Computed properties of NbRu4Zn2Ge (P4/mmm)

NbRu4Zn2Ge was modelled from HfRu4Zn2Ge (P4/mmm) by replacing Hf by Nb.

How was it computed?
Structure relaxed by r2SCAN in our DFT code. Relaxed separately: the hybrid HSE06 (our DFT code) and PBEsol (our DFT code).

Computing times, on virtual CPUs of a shared AMD EPYC server
Method | k-points | One run
r2SCAN (our DFT code) | 8×8×6 | 54 s on 1 CPU
PBEsol (our DFT code) | 8×8×6 | 43 s on 1 CPU
r2SCAN-L (VASP) | 8×8×6 | not given
rSCAN (VASP) | 8×8×6 | not given
HSE06 (our DFT code) | 7×7×5 | 39 s on 4 CPUs
HSEsol (our DFT code) | 7×7×5 | 42 s on 4 CPUs
One run is the wall time to compute the 8-atom cell from scratch, at fixed geometry with those k-points, plus any analysis of its bands, orbitals and charges, which differs between methods.

The resistivity is only the part that phonons cause in a perfect, ordered crystal, by the Boltzmann equation with harmonic phonons and no thermal expansion. In tests, half of 74 compounds measured 1.1 to 2 times r2SCAN's value, or 1.2 to 2.1 times PBEsol's, in part from their defects. A quarter measured more, carbides often several times as much, and a few about a third less than was computed. The mean over directions is the inverse of the mean conductivity, and is near a polycrystal's value. HSE06 tends to make a metal's bands too wide and its moments too large, so a GGA is often nearer to measurement.

Where are the atoms?
The crystal is tetragonal (P4/mmm). Its primitive cell in POSCAR format:
NbRu4Zn2Ge
1.0
4.2776 0 0
0 4.2776 0
0 0 6.0792
Zn Ge Ru Nb
2 1 4 1
Direct
0 0 0.5
0.5 0.5 0
0.5 0.5 0.5
0 0.5 0.2611
0 0.5 0.7389
0.5 0 0.2611
0.5 0 0.7389
0 0 0

What does the calculation predict?
Method | Formation energy (eV/atom) | Volume per atom (Å³) | Resistivity from phonons at 300 K (mean over directions), in μΩ cm | Bulk modulus (GPa)
r2SCAN | −0.282 | 13.90 | 18.9 | n/a
HSE06 | −0.383 | 13.80 | n/a | n/a
PBEsol | −0.242 | 13.72 | 18.8 | 240

It has no band gap in r2SCAN, and the states at the Fermi level are mainly Ru d. It has none in HSE06 or HSEsol either.

What is known of its stability?
At 0 K, r2SCAN finds no imaginary vibration in a supercell of 144 atoms.